GeZrO4 (R-3m)

This crystal was built from HfZrO4 (R-3m; itself made from HfO2 by substitution) by replacing Hf by Ge.

The geometry is from PBEsol (VASP, 520 eV cutoff) under symmetry constraints. Single-point runs followed with the hybrid HSE06@PBE (GPAW). Values from the machine-learned potential MACE-MPA-0+D3(BJ) follow a separate relaxation.

Computing times, on virtual CPUs of a shared server
Method | k-points | One run
PBEsol (VASP) | 9×9×9 | not given
r2SCAN (VASP) | 9×9×9 | not given
HSE06@PBE (GPAW) | 5×5×5 | 9.7 min on 2 CPUs
MACE-MPA-0+D3(BJ) | n/a | under 1 s on 1 CPU
One run is the wall time to compute the 6-atom cell from scratch, at fixed geometry with those k-points, plus any analysis of its bands, orbitals and charges, which differs between methods.

A machine-learned potential finds that this structure, once disturbed, distorts and gains at least 291 meV per atom. The HSE06@PBE k-mesh misses a band edge, which was reached by a step of 0.16 eV along the PBEsol bands.

The crystal is trigonal, R-3m (No. 166, hexagonal axes), with a = 3.430 Å, c = 17.728 Å. Its sites are O 6c (0, 0, 0.1286), 6c (0, 0, 0.3798); Zr 3a (0, 0, 0); Ge 3b (0, 0, 1/2). Zr has 8 O at 2.14 to 2.28 Å; Ge has 8 O at 2.09 to 2.13 Å.

Property | Method and value
Band gap (eV) | PBEsol gives 1.73, HSE06@PBE gives 2.93
Formation energy (eV/atom) | PBEsol gives −2.288, MACE-MPA-0+D3(BJ) gives −2.407
Volume per atom (Å³) | PBEsol gives 10.03, MACE-MPA-0+D3(BJ) gives 10.23
Bulk modulus (GPa) | PBEsol gives 220, MACE-MPA-0+D3(BJ) gives 221
Harmonic-mean electron mass (m_e) | PBEsol gives 0.462
Harmonic-mean hole mass (m_e) | PBEsol gives 0.97

In PBEsol the gap is indirect; the valence edge is mainly O p; the conduction edge is mainly O p and Ge s.

A sample of this composition has been made, with a cell that fits I41/amd (Hirano et al., 2002).

At 0 K, PBEsol finds no imaginary vibration at the zone centre, though MACE-MPA-0+D3(BJ) finds it unstable, with imaginary vibration at the zone centre (down to 106i cm⁻¹).